Relaxed structures: Ca2CdSnCl8

Hydrostatic pressure was applied to Ca2CdSnCl8. The atoms and the lattice relaxed at each pressure.

Ca2CdSnCl8 (P4mm), unstable to distortion according to a learned potential, relaxed in LDA (SIESTA):
{"group": "P4mm", "cell": {"a": 4.866, "c": 12.957}, "sites": [["Ca", "1a", 0, 0, 0.6678], ["Ca", "1b", 0.5, 0.5, 0.4505], ["Cd", "1a", 0, 0, 0.1461], ["Cl", "1a", 0, 0, 0.3314], ["Cl", "1b", 0.5, 0.5, 0.6684], ["Cl", "2c", 0, 0.5, 0.0759], ["Cl", "2c", 0, 0.5, 0.5227], ["Cl", "2c", 0, 0.5, 0.8122], ["Sn", "1b", 0.5, 0.5, 0.9142]]}

Ca2CdSnCl8 (P4mm), at 1.5 GPa, relaxed in PBE+D3(BJ) (VASP):
{"group": "P4mm", "cell": {"a": 4.909, "c": 12.91}, "sites": [["Ca", "1a", 0, 0, 0.666], ["Ca", "1b", 0.5, 0.5, 0.4464], ["Cd", "1a", 0, 0, 0.1448], ["Cl", "1a", 0, 0, 0.3322], ["Cl", "1b", 0.5, 0.5, 0.6691], ["Cl", "2c", 0, 0.5, 0.0797], ["Cl", "2c", 0, 0.5, 0.5203], ["Cl", "2c", 0, 0.5, 0.8146], ["Sn", "1b", 0.5, 0.5, 0.9121]]}

Ca2CdSnCl8 (P4mm), at 1.5 GPa, relaxed in LDA (SIESTA):
{"group": "P4mm", "cell": {"a": 4.812, "c": 12.711}, "sites": [["Ca", "1a", 0, 0, 0.6655], ["Ca", "1b", 0.5, 0.5, 0.443], ["Cd", "1a", 0, 0, 0.1484], ["Cl", "1a", 0, 0, 0.3361], ["Cl", "1b", 0.5, 0.5, 0.6673], ["Cl", "2c", 0, 0.5, 0.0786], ["Cl", "2c", 0, 0.5, 0.5207], ["Cl", "2c", 0, 0.5, 0.8125], ["Sn", "1b", 0.5, 0.5, 0.9161]]}

Ca2CdSnCl8 (P4mm), at 3 GPa, relaxed in PBE+D3(BJ) (VASP):
{"group": "P4mm", "cell": {"a": 4.861, "c": 12.639}, "sites": [["Ca", "1a", 0, 0, 0.6641], ["Ca", "1b", 0.5, 0.5, 0.4394], ["Cd", "1a", 0, 0, 0.146], ["Cl", "1a", 0, 0, 0.336], ["Cl", "1b", 0.5, 0.5, 0.6685], ["Cl", "2c", 0, 0.5, 0.0824], ["Cl", "2c", 0, 0.5, 0.5187], ["Cl", "2c", 0, 0.5, 0.815], ["Sn", "1b", 0.5, 0.5, 0.914]]}

Ca2CdSnCl8 (P4mm), at 3 GPa, relaxed in LDA (SIESTA):
{"group": "P4mm", "cell": {"a": 4.767, "c": 12.505}, "sites": [["Ca", "1a", 0, 0, 0.6642], ["Ca", "1b", 0.5, 0.5, 0.4371], ["Cd", "1a", 0, 0, 0.1498], ["Cl", "1a", 0, 0, 0.3395], ["Cl", "1b", 0.5, 0.5, 0.6667], ["Cl", "2c", 0, 0.5, 0.0806], ["Cl", "2c", 0, 0.5, 0.5193], ["Cl", "2c", 0, 0.5, 0.8127], ["Sn", "1b", 0.5, 0.5, 0.9177]]}

Ca2CdSnCl8 (P4mm), at 4.5 GPa, relaxed in PBE+D3(BJ) (VASP):
{"group": "P4mm", "cell": {"a": 4.827, "c": 12.377}, "sites": [["Ca", "1a", 0, 0, 0.6627], ["Ca", "1b", 0.5, 0.5, 0.4335], ["Cd", "1a", 0, 0, 0.1462], ["Cl", "1a", 0, 0, 0.339], ["Cl", "1b", 0.5, 0.5, 0.6683], ["Cl", "2c", 0, 0.5, 0.0848], ["Cl", "2c", 0, 0.5, 0.5174], ["Cl", "2c", 0, 0.5, 0.8153], ["Sn", "1b", 0.5, 0.5, 0.9153]]}

Ca2CdSnCl8 (P4mm), at 4.5 GPa, relaxed in LDA (SIESTA):
{"group": "P4mm", "cell": {"a": 4.731, "c": 12.321}, "sites": [["Ca", "1a", 0, 0, 0.6632], ["Ca", "1b", 0.5, 0.5, 0.4322], ["Cd", "1a", 0, 0, 0.1507], ["Cl", "1a", 0, 0, 0.3421], ["Cl", "1b", 0.5, 0.5, 0.6662], ["Cl", "2c", 0, 0.5, 0.0821], ["Cl", "2c", 0, 0.5, 0.5182], ["Cl", "2c", 0, 0.5, 0.8129], ["Sn", "1b", 0.5, 0.5, 0.9191]]}
